Relaxed structures: Fe2GaN

Biaxial strain was applied to Fe2GaN in the (010) plane. Positive strain is tensile. Indices refer to the conventional cell of the ordered crystal (P21). The atoms and the rest of the lattice relaxed, so that the only stress is the imposed one.

Fe2GaN (P21), +1% biaxial strain in the (010) plane, spin-polarized, relaxed in PBEsol (VASP):
{"group": "P2_1", "cell": {"a": 4.405, "b": 4.612, "c": 4.433, "beta": 111.24}, "sites": [["Fe", "2a", 0.0447, 0.0752, 0.7847], ["Fe", "2a", 0.4015, 0.9874, 0.4488], ["Ga", "2a", 0.3246, 0.6222, 0.9344], ["N", "2a", 0.1958, 0.3152, 0.5294]]}

Fe2GaN (P21), +2% biaxial strain in the (010) plane, spin-polarized, relaxed in PBEsol (VASP):
{"group": "P2_1", "cell": {"a": 4.449, "b": 4.57, "c": 4.477, "beta": 111.24}, "sites": [["Fe", "2a", 0.0465, 0.0751, 0.7826], ["Fe", "2a", 0.4005, 0.9902, 0.4435], ["Ga", "2a", 0.3228, 0.6174, 0.9389], ["N", "2a", 0.1968, 0.3173, 0.5302]]}

Fe2GaN (P21), +3% biaxial strain in the (010) plane, spin-polarized, relaxed in PBEsol (VASP):
{"group": "P2_1", "cell": {"a": 4.492, "b": 4.514, "c": 4.521, "beta": 111.24}, "sites": [["Fe", "2a", 0.0509, 0.5729, 0.7809], ["Fe", "2a", 0.3965, 0.4984, 0.4298], ["Ga", "2a", 0.3214, 0.1073, 0.9497], ["N", "2a", 0.1984, 0.8214, 0.533]]}

Fe2GaN (P21), +3% biaxial strain in the (010) plane, other dimensions held, spin-polarized, relaxed in PBEsol (VASP):
{"group": "P2_1", "cell": {"a": 4.492, "b": 4.653, "c": 4.521, "beta": 111.24}, "sites": [["Fe", "2a", 0.042, 0.0738, 0.7731], ["Fe", "2a", 0.4069, 0.9904, 0.4483], ["Ga", "2a", 0.3212, 0.6225, 0.9384], ["N", "2a", 0.1988, 0.3133, 0.5307]]}
